Orthorhombic Co3Ag3Ga2 from first principles

The starting structure is that of Ni3Fe (Pm-3m), with Fe replaced by Ga and Ni replaced by equal parts of Co and Ag in one ordered arrangement.

We optimised the atoms and lattice with plane-wave PBE in VASP, keeping the symmetry. For comparison we relaxed it with the machine-learned potential MACE-MPA-0.

Computing times, on virtual CPUs of a shared server
Method | k-points | One run
PBE (VASP) | 10×10×6 | 3.9 min on 8 CPUs
MACE-MPA-0 | n/a | under 1 s on 1 CPU
One run is the wall time to compute the 8-atom cell from scratch, at fixed geometry with those k-points, plus any analysis of its bands, orbitals and charges, which differs between methods.

A machine-learned potential finds that this structure, once disturbed, distorts and gains at least 27 meV per atom. The density of states is a broadened average over interpolated bands, and can be 20% or more from the value at the Fermi level itself. Bulk Co3Ag3Ga2 was computed with parallel spins. At its relaxed geometry under PBE, one antiparallel start ends about 175 meV per magnetic atom higher, and no other order was tried.

Property | Method and value
Formation energy (eV/atom) | PBE gives 0.155, MACE-MPA-0 gives 0.153
Spin moment per atom (μB) | PBE gives 0.50
Volume per atom (Å³) | PBE gives 14.56, MACE-MPA-0 gives 14.72
Bulk modulus (GPa) | MACE-MPA-0 gives 92
Density of states at E_F (states/eV per atom) | PBE gives 0.82

It has no band gap in PBE, and the states at the Fermi level are mainly Co d.

At 0 K, MACE-MPA-0 finds it unstable, with imaginary vibration in a supercell of 32 atoms (down to 64i cm⁻¹). In PBE it is unstable against its elements.

The crystal is orthorhombic, Pmmm (No. 47), with a = 3.908 Å, b = 4.010 Å, c = 7.435 Å. Its sites are Co 1f (1/2, 1/2, 0), 2r (0, 1/2, 0.205); Ga 1a (0, 0, 0), 1c (0, 0, 1/2); Ag 2s (1/2, 0, 0.244), 1h (1/2, 1/2, 1/2).